Computed properties of Ca4Ag (I4/m)

This crystal was built from Ca4Mg (C2/m) by replacing Mg by Ag.

r2SCAN: meta-GGA DFT, gave the structure
HSE06: hybrid DFT, relaxed for itself
PBEsol: plane-wave DFT, relaxed for itself
PET-OMAD-S: machine-learned potential, relaxed for itself

Computing times, on virtual CPUs of a shared AMD EPYC server
Method | k-points | One run
r2SCAN | 10×10×10 | 1.7 min on 1 CPU
PBEsol | 10×10×10 | 66 s on 1 CPU
r2SCAN (second run) | 10×10×10 | 76 s on 1 CPU
HSE06 | 8×8×8 | 52 s on 8 CPUs
PET-OMAD-S | n/a | under 1 s on 1 CPU
One run is the wall time to compute the 5-atom cell from scratch, at fixed geometry with those k-points, plus any analysis of its bands, orbitals and charges, which differs between methods.

HSE06 tends to make a metal's bands too wide and its moments too large, so a GGA is often nearer to measurement. The density of states is a broadened average over interpolated bands, and can be 20% or more from the value at the Fermi level itself.

The crystal is tetragonal (I4/m). Its primitive cell in POSCAR format:
Ca4Ag
1.0
0 -3.7913 0
-6.8585 1.8956 0.0426
-0.0426 1.8956 -6.8585
Ag Ca
1 4
Direct
0 0 0
0.7581 0.3258 0.1905
0.2419 0.6742 0.8095
0.5677 0.8095 0.3258
0.4323 0.1905 0.6742

Formation energy (eV/atom): r2SCAN gives −0.104, HSE06 gives −0.093, PBEsol gives −0.110, PET-OMAD-S gives −0.104
Volume per atom (Å³): r2SCAN gives 35.67, HSE06 gives 36.77, PBEsol gives 33.86, PET-OMAD-S gives 33.85
Bulk modulus (GPa): PBEsol gives 23, PET-OMAD-S gives 23
Density of states at E_F (states/eV per atom): r2SCAN gives 0.91, HSE06 gives 0.78, PBEsol gives 1.03
Shear modulus (GPa): PBEsol gives 7, PET-OMAD-S gives 12
Debye temperature from elasticity (K): PBEsol gives 170, PET-OMAD-S gives 222
Highest phonon at Γ (cm⁻¹): r2SCAN gives 168, HSE06 gives 166, PBEsol gives 170, PET-OMAD-S gives 186

It has no band gap in r2SCAN. It has none in HSE06 either.

At 0 K, r2SCAN finds no imaginary vibration at the zone centre.